Relaxed structures: Bi2Te3

In Bi2Te3, every Te atom was replaced by S or Se. Each began in the structure of Bi2Te3, and the atoms and the lattice relaxed within its symmetry.

Bi2S3 (R-3m), relaxed in PBE+D3(BJ) (Quantum ESPRESSO):
{"group": "R-3m", "cell": {"a": 4.01, "c": 27.322}, "sites": [["Bi", "6c", 0, 0, 0.401], ["S", "3a", 0, 0, 0], ["S", "6c", 0, 0, 0.2127]]}
